Relaxed structures: Mn2PdNi9

The amount of Fe in Mn2PdNi9 was varied, by putting it in place of one Mn atom in cells of 48 and 24 atoms. In each cell the atoms and the lattice relaxed.

Fe substituting for Mn in Mn2PdNi9 (P4/mmm), 12.5% Fe, spin-polarized, relaxed in PBEsol:
{"group": "I4mm", "cell": {"a": 7.068, "c": 21.187}, "sites": [["Fe", "2a", 0, 0, 0.1674], ["Mn", "2a", 0, 0, 0.3324], ["Mn", "2a", 0, 0, 0.6681], ["Mn", "2a", 0, 0, 0.8318], ["Mn", "4b", 0, 0.5, 0.168], ["Mn", "4b", 0, 0.5, 0.3318], ["Ni", "8c", 0.2485, 0.2485, 0.1681], ["Ni", "8c", 0.2497, 0.2497, 0.3317], ["Ni", "8c", 0.2499, 0.2499, 0.0001], ["Ni", "8d", 0, 0.2482, 0.2495], ["Ni", "8d", 0, 0.2488, 0.0869], ["Ni", "8d", 0, 0.2502, 0.9133], ["Ni", "8d", 0, 0.2502, 0.5869], ["Ni", "8d", 0, 0.2503, 0.4136], ["Ni", "8d", 0, 0.2504, 0.7498], ["Pd", "2a", 0, 0, 0.5002], ["Pd", "2a", 0, 0, 0.9997], ["Pd", "4b", 0, 0.5, 0.0003]]}

Fe substituting for Mn in Mn2PdNi9 (P4/mmm), 25% Fe, spin-polarized, relaxed in PBEsol:
{"group": "I4mm", "cell": {"a": 4.991, "c": 21.21}, "sites": [["Fe", "2a", 0, 0, 0.1675], ["Mn", "2a", 0, 0, 0.3322], ["Mn", "2a", 0, 0, 0.668], ["Mn", "2a", 0, 0, 0.8318], ["Ni", "4b", 0, 0.5, 0.0002], ["Ni", "4b", 0, 0.5, 0.1682], ["Ni", "4b", 0, 0.5, 0.3315], ["Ni", "8c", 0.2487, 0.2487, 0.2494], ["Ni", "8c", 0.2491, 0.2491, 0.0872], ["Ni", "8c", 0.2499, 0.2499, 0.4134], ["Pd", "2a", 0, 0, 0], ["Pd", "2a", 0, 0, 0.5005]]}
